Relaxed structures: ZnBi

Films of ZnBi with (001) faces were cut to different thicknesses. Each has the bulk's composition, and bare surfaces. The in-plane lattice was held at the bulk's, and all atoms relaxed.

The (001) surface of ZnBi (Pbca), 4.1 Å film, relaxed in PBEsol (GPAW):
8
Lattice="6.3683 0 0 0 7.9242 0 0 0 15.0456" pbc="T T F"
Bi 0.866 3.546 6.347
Bi 2.318 7.508 6.347
Zn 6.288 1.232 7.231
Zn 3.264 5.194 7.231
Zn 3.104 2.73 7.815
Zn 0.08 6.692 7.815
Bi 4.05 0.416 8.698
Bi 5.502 4.378 8.698

The (001) surface of ZnBi (Pbca), 12.4 Å film, relaxed in PBEsol (GPAW):
24
Lattice="6.3683 0 0 0 7.9242 0 0 0 23.3398" pbc="T T F"
Bi 0.74 3.513 6.482
Bi 2.444 7.475 6.482
Zn 0.464 1.112 7.654
Zn 2.72 5.074 7.654
Bi 4.194 0.913 8.517
Bi 5.359 4.875 8.517
Zn 2.278 2.835 8.759
Zn 0.906 6.797 8.759
Zn 6.066 3.229 10.506
Zn 3.487 7.191 10.506
Bi 0.991 0.816 10.802
Bi 2.193 4.778 10.802
Bi 4.175 3.146 12.537
Bi 5.377 7.108 12.537
Zn 2.882 0.733 12.834
Zn 0.302 4.695 12.834
Zn 5.462 1.127 14.581
Zn 4.09 5.089 14.581
Bi 1.01 3.049 14.823
Bi 2.174 7.011 14.823
Zn 3.648 2.85 15.686
Zn 5.904 6.812 15.686
Bi 3.924 0.449 16.857
Bi 5.628 4.411 16.857
